Relaxed structures: Sn2GeSi

In Sn2GeSi, every Si atom was replaced by C or Pb. Each began in the structure of Sn2GeSi, and the atoms and the lattice relaxed within its symmetry.

Sn2GeSi (P-4m2), relaxed in vdW-DF2 (SIESTA):
{"group": "P-4m2", "cell": {"a": 4.502, "c": 6.368}, "sites": [["Ge", "1a", 0, 0, 0], ["Si", "1c", 0.5, 0.5, 0.5], ["Sn", "2g", 0, 0.5, 0.7444]]}

Sn2GeC (P-4m2), relaxed in vdW-DF2 (SIESTA):
{"group": "P-4m2", "cell": {"a": 4.14, "c": 6.035}, "sites": [["C", "1c", 0.5, 0.5, 0.5], ["Ge", "1a", 0, 0, 0], ["Sn", "2g", 0, 0.5, 0.7104]]}

Sn2GePb (P-4m2), relaxed in PBE (GPAW):
{"group": "P-4m2", "cell": {"a": 4.596, "c": 6.588}, "sites": [["Ge", "1a", 0, 0, 0], ["Pb", "1c", 0.5, 0.5, 0.5], ["Sn", "2g", 0, 0.5, 0.7727]]}

Sn2GePb (P-4m2), relaxed in r2SCAN (VASP):
{"group": "P-4m2", "cell": {"a": 4.537, "c": 6.503}, "sites": [["Ge", "1a", 0, 0, 0], ["Pb", "1c", 0.5, 0.5, 0.5], ["Sn", "2g", 0, 0.5, 0.7726]]}

Sn2GePb (P-4m2), relaxed in vdW-DF2 (SIESTA):
{"group": "P-4m2", "cell": {"a": 4.785, "c": 6.937}, "sites": [["Ge", "1a", 0, 0, 0], ["Pb", "1c", 0.5, 0.5, 0.5], ["Sn", "2g", 0, 0.5, 0.7731]]}
